Orthorhombic Zr2ZnIn from first principles

The starting structure is a calculated one from the Alexandria database (agm003180655).

Method
Structure relaxed by r2SCAN in our DFT code. Relaxed separately: the hybrid HSE06 (our DFT code).

Computing times, on virtual CPUs of a shared AMD EPYC server
Method | k-points | One run
r2SCAN (our DFT code) | 13×10×6 | 40 s on 1 CPU
LAK (VASP) | 13×10×6 | not given
HSE06 (our DFT code) | 11×8×5 | 31 s on 4 CPUs
HISS (our DFT code) | 11×8×5 | 38 s on 4 CPUs
One run is the wall time to compute the 4-atom cell from scratch, at fixed geometry with those k-points, plus any analysis of its bands, orbitals and charges, which differs between methods.

The plasma energy is the unscreened one, from the bands' slopes on the Fermi surface, which was sampled on a fine grid of its own, and not on the k-mesh. It is not the plasmon's energy, which is shifted by transitions between bands. Among metals that have been measured, Drude fits to optical data mostly come within 10% of such values for simple and noble metals. They are up to about 40% lower for transition metals and their compounds, and lower still for strongly correlated ones. The mean over directions is a root mean square. The resistivity is only the part that phonons cause in a perfect, ordered crystal, by the Boltzmann equation with harmonic phonons and no thermal expansion. In tests, half of 74 compounds measured 1.1 to 2 times r2SCAN's value, or 1.2 to 2.1 times PBEsol's, in part from their defects. A quarter measured more, carbides often several times as much, and a few about a third less than was computed. The mean over directions is the inverse of the mean conductivity, and is near a polycrystal's value. HSE06 tends to make a metal's bands too wide and its moments too large, so a GGA is often nearer to measurement.

Structure
The crystal is orthorhombic (Pmmm). Its primitive cell in extended XYZ format, in Å:
4
Lattice="3.1312 0 0 0 4.1329 0 0 0 6.2357" pbc="T T T"
Zn 1.566 2.066 0
Zr 0 0 1.489
Zr 0 0 4.747
In 1.566 2.066 3.118

Properties
Property | Method and value
Formation energy (eV/atom) | r2SCAN gives −0.346, HSE06 gives −0.320
Volume per atom (Å³) | r2SCAN gives 20.17, HSE06 gives 20.23
Resistivity from phonons at 300 K (mean over directions), in μΩ cm | r2SCAN gives 30.0
Drude plasma energy (mean over directions), in eV | r2SCAN gives 3.99

It has no band gap in r2SCAN, and the states at the Fermi level are mainly Zr d. It has none in HSE06 or HISS either.

Stability
At 0 K, r2SCAN finds no imaginary vibration in a supercell of 96 atoms.